Crystal record: La4Pd3O8 (I4/mmm)

La4Pd3O8 was modelled from La4Ni3O8 (I4/mmm) by replacing Ni by Pd.

Our DFT code relaxed the cell in r2SCAN, with our DFT code's soft PAW datasets, plane waves to 500 eV, Gaussian smearing of 0.1 eV. A copy was also relaxed with PBEsol (our DFT code) and the machine-learned potential MACE-MPA-0.

Computing times, on virtual CPUs of a shared AMD EPYC server
Method | k-points | One run
r2SCAN (our DFT code) | 8×8×8 | 2.2 min on 1 CPU
PBEsol (our DFT code) | 8×8×8 | 69 s on 1 CPU
MGGAC (VASP) | 8×8×8 | not given
r2SCAN (our DFT code, second run) | 8×8×8 | 83 s on 1 CPU
HSE06 (our DFT code) | 8×8×8 | 58 s on 16 CPUs
MACE-MPA-0 | n/a | under 1 s on 1 CPU
PBEsol+DMFT (w2dynamics) | 8×8×8 | not given
One run is the wall time to compute the 15-atom cell from scratch, at fixed geometry with those k-points, plus any analysis of its bands, orbitals and charges, which differs between methods. DMFT's k-points and times are for primitive cells, which can have fewer atoms, and one run covers its bands and all the iterations of its loop.

The density of states is a broadened average over interpolated bands, and can be 20% or more from the value at the Fermi level itself.

Property | r2SCAN | PBEsol | MACE-MPA-0
Formation energy (eV/atom) | −2.530 | −2.359 | n/a
Volume per atom (Å³) | 14.68 | 14.28 | 15.01
Bulk modulus (GPa) | n/a | 144 | 125
Density of states within 0.4 eV of E_F (states/eV per atom) | 0.15 | 0.15 | n/a
Shear modulus (GPa) | n/a | 38 | 29
Highest phonon at Γ (cm⁻¹) | 592 | 600 | 546

It has no band gap in r2SCAN, and the states at the Fermi level are mainly Pd d. It has none in HSE06 either. Dynamical mean-field theory (PBEsol+DMFT in w2dynamics; U = 5.2 eV and J = 0.7 eV on Pd d; a static U of 8 eV on O p; no 4f states) describes the paramagnet at 600 K. Such results depend on U and J, and some true Mott insulators stay metals. The paramagnet is a Fermi liquid. It has a mass enhancement of 1.8 and no large unscreened d moment.

At 0 K, r2SCAN finds no imaginary vibration at the zone centre, though MACE-MPA-0 finds it unstable, with imaginary vibration at the zone centre (down to 48i cm⁻¹).

The crystal is tetragonal (I4/mmm). Its primitive cell in extended XYZ format, in Å:
15
Lattice="0 -4.1394 0 -4.1394 0 0 2.0697 -2.0697 -12.8479" pbc="T T T"
O 0 -2.07 0
O -2.07 0 0
O -2.07 -4.139 -6.424
O 0 -2.07 -6.424
O -2.07 -4.139 -9.623
O 0 -2.07 -3.225
O 0 -2.07 -9.623
O -2.07 -4.139 -3.225
Pd 0 0 0
Pd -2.07 -2.07 -9.632
Pd 0 -4.139 -3.216
La -2.07 -2.07 -5.214
La 0 -4.139 -7.634
La -2.07 -2.07 -1.717
La 0 -4.139 -11.131